Monoclinic CsW2CrO7 from first principles

The starting structure is that of CsBiNb2O7 (Pmc21), with Bi replaced by Cr, and Nb replaced by W.

Method
VASP relaxed the atoms and the lattice in PBE+U, with PBE PAW potentials (O, Cr_pv, Cs_sv, W_sv), a 520 eV cutoff, Gaussian smearing of 0.05 eV, U = 3.7 eV on Cr d, U = 6.2 eV on W d and 2×4×4 k-points along the computed cell's own vectors. r2SCAN was run once at that geometry, with no U, from the same starting spins. Its potential for Cr has the 3p shell in the core. The spins are collinear and spin–orbit coupling is left out, so no moment has an orbital part. An atom's moment is the part within a sphere round it, so the atoms' moments needn't add up to the cell's. In a test, such moments on V to Ni lay typically 0.2 to 0.4 μB from measured ordered moments. In a test, a search of spin orders like the one below ended with antiparallel spins for three in four known antiferromagnets, and with parallel ones for seven in eight ferromagnets.

Computing times, on virtual CPUs of a shared server
Method | k-points | Work | Runs | Total CPU time
PBE+U (VASP) | 2×4×4 | 1 cell of 22 atoms, relaxed | 22 | 11 h
r2SCAN (VASP) | 2×4×4 | 1 cell of 22 atoms, fixed geometry | 1 | 4.4 h
A total includes any relaxation, mostly from another method's geometry, and further runs for band edges, spin states, other properties or references, whose cells and meshes can differ.

The PBE+U formation energy is against the pure elements, each relaxed by the same method but with no U on Cr or W. It includes the fitted corrections of Wang et al. (2021) that the Materials Project uses: −0.687 eV for each O, −1.999 eV for each Cr and −4.438 eV for each W. In a test on known compounds, such values lay typically 0.05 eV per atom from measured enthalpies, and over 0.18 in one case of ten. It doesn't show whether the crystal is stable against other compounds.

Structure
The crystal is monoclinic (P21). Its 22-atom cell in POSCAR format:
CsW2CrO7
1.0
11.0698 -0.0016 0
-0.0008 5.328 0
0 0 5.5508
O Cr Cs W
14 2 2 4
Direct
0.7944 0.4876 0.0596
0.872 0.9802 0.9942
0.3435 0.8081 0.2454
0.1285 0.9312 0.9611
0.1278 0.0174 0.4942
0.0018 0.631 0.3112
0.6564 0.1895 0.7454
0.7973 0.5809 0.5585
0.998 0.3666 0.8112
0.2054 0.51 0.5596
0.6545 0.8563 0.2534
0.3453 0.1413 0.7534
0.2026 0.4167 0.0585
0.8713 0.0664 0.4611
0.9759 0.2556 0.1881
0.0239 0.742 0.6881
0.48 0.2706 0.2488
0.5199 0.727 0.7488
0.8143 0.2658 0.7579
0.1855 0.7318 0.2579
0.8101 0.7691 0.2657
0.1897 0.2285 0.7657

Spin moments in μB, in the same order of atoms:
PBE+U: 0.02 0.00 −0.05 0.01 0.00 −0.03 −0.05 0.02 −0.03 0.02 0.00 0.00 0.02 0.01 3.77 3.77 0.00 0.00 0.88 0.88 0.10 0.10
r2SCAN: 0.03 0.00 −0.03 0.01 0.00 −0.02 −0.03 0.04 −0.02 0.03 0.01 0.01 0.04 0.01 3.73 3.73 0.00 0.00 0.66 0.66 0.17 0.17

Results
Property | Method and value
Net spin moment of the 22-atom cell | PBE+U gives 10.00 μB, r2SCAN gives 9.75 μB
Formation energy | PBE+U gives −2.125 eV/atom
Volume | PBE+U gives 14.88 Å³ per atom

In PBE+U the state given has parallel spins, and a gap at the computed k-points. Its spins started with sizes of 4 μB on Cr and 0.6 μB on W. The crystal was first relaxed from a start with parallel spins, and two other patterns of signs were then tried at that geometry. The first state was taken further. The nearest other had antiparallel spins that cancel, and lay 60 meV per atom of Cr or W above it. An order that wasn't tried may lie lower. While the symmetry was kept, the lowest of these states had partly filled d levels and no gap. So it was relaxed again with no symmetry, which lets the d orbitals fill otherwise. That lowered it by 36 meV per atom, and gave the structure and values here. The orders weren't compared again. Any distortions of under 0.02 Å were then averaged out. The crystal started in the space group Pmc21 and ended in P21. That change may belong to this one state at 0 K, and need not be seen in a sample.